Relaxed structures: Pb

Films of Pb with (001) faces were cut to different thicknesses. Each has the bulk's composition, and bare surfaces. The in-plane lattice was held at the bulk's, and all atoms relaxed.

The (001) surface of Pb (Fm-3m), 7.4 Å film, relaxed in PBEsol (VASP):
3
Lattice="3.4883 0 0 0 3.4883 0 0 0 17.9219" pbc="T T F"
Pb 1.744 1.744 6.544
Pb 0 0 8.961
Pb 1.744 1.744 11.378

The (001) surface of Pb (Fm-3m), 9.8 Å film, relaxed in PBEsol (VASP):
4
Lattice="3.4883 0 0 0 3.4883 0 0 0 20.3829" pbc="T T F"
Pb 1.744 1.744 6.564
Pb 0 0 8.852
Pb 1.744 1.744 11.531
Pb 0 0 13.818

The (001) surface of Pb (Fm-3m), 12.3 Å film, relaxed in PBEsol (VASP):
5
Lattice="3.4883 0 0 0 3.4883 0 0 0 22.8439" pbc="T T F"
Pb 1.744 1.744 6.542
Pb 0 0 8.895
Pb 1.744 1.744 11.422
Pb 0 0 13.949
Pb 1.744 1.744 16.302

The (001) surface of Pb (Fm-3m), 14.8 Å film, relaxed in PBEsol (VASP):
6
Lattice="3.4883 0 0 0 3.4883 0 0 0 25.3048" pbc="T T F"
Pb 1.744 1.744 6.639
Pb 0 0 8.915
Pb 1.744 1.744 11.452
Pb 0 0 13.853
Pb 1.744 1.744 16.39
Pb 0 0 18.666
